Computed properties of SiGe3N4 (Pm)

This crystal was derived from CN (Pnnm) by replacing C by Si, then replacing 75% of the Si by Ge in an ordered pattern.

Our DFT code relaxed the cell in r2SCAN, with our DFT code's soft PAW datasets, plane waves to 500 eV, Gaussian smearing of 0.02 eV. A copy was also relaxed with the hybrid HSE06 (VASP), PBEsol (our DFT code) and the machine-learned potential PET-OMat-S.

Computing times, on virtual CPUs of a shared AMD EPYC server
Method | k-points | One run
r2SCAN (our DFT code) | 5×4×9 | 52 s on 1 CPU
PBEsol (our DFT code) | 5×4×9 | 27 s on 1 CPU
r2SCAN+D3(BJ) (our DFT code) | 5×4×9 | 33 s on 1 CPU
HSE06 (VASP) | 3×2×5 | not given
PET-OMat-S | n/a | under 1 s on 1 CPU
One run is the wall time to compute the 8-atom cell from scratch, at fixed geometry with those k-points, plus any analysis of its bands, orbitals and charges, which differs between methods. Semilocal runs correct the energies, forces and stresses of HSE06 (VASP) for a coarse k-mesh, and a single run's time leaves them out.

The HSE06 k-mesh is coarse, which can put its gap about 0.05 eV off.

The crystal is monoclinic (Pm). Its primitive cell in fractional coordinates:
a, b, c = 4.874, 7.605, 3.013 Å; α, β, γ = 90°, 90°, 89.6°
Ge 0.0549 0.1554 0
Ge 0.9345 0.8413 0
Ge 0.5514 0.3561 0.5
Si 0.436 0.6645 0.5
N 0.2665 0.711 0
N 0.7525 0.3023 0
N 0.746 0.7734 0.5
N 0.2582 0.1959 0.5

Si has 3 N at 1.73 to 1.75 Å; Ge has 3 N at 1.83 to 1.89 Å.

Band gap (eV): r2SCAN gives 1.54, HSE06 gives 2.07, PBEsol gives 1.10
Formation energy (eV/atom): r2SCAN gives −0.270, HSE06 gives −0.263, PBEsol gives −0.264, PET-OMat-S gives −0.226
Volume per atom (Å³): r2SCAN gives 13.96, HSE06 gives 14.03, PBEsol gives 14.04, PET-OMat-S gives 14.35
Mean static permittivity: r2SCAN gives 9.4, PBEsol gives 10.4
Bulk modulus (GPa): PBEsol gives 88, PET-OMat-S gives 121
Harmonic-mean electron mass (m_e): r2SCAN gives 0.443, HSE06 gives 0.414, PBEsol gives 0.448

In r2SCAN the gap is indirect; the valence edge is mainly N p; the conduction edge is mainly Ge s, Ge p and N s. Local-orbital LDA in the program CP2K disagrees on the formation energy, giving −0.518 eV/atom. Hartree-Fock in the program VASP has no result, as it failed a test of convergence. The cohesive energies that follow leave out zero-point motion and spin-orbit coupling. Auxiliary-field quantum Monte Carlo (AFQMC, in our DFT code with VASP) gives a cohesive energy of 4.79 ± 0.07 eV/atom at the r2SCAN geometry, while PBEsol gives 5.15, r2SCAN gives 4.67, Hartree-Fock gives 2.55 and the RPA on Hartree-Fock's orbitals gives 4.30.

At 0 K, r2SCAN finds no imaginary vibration at the zone centre.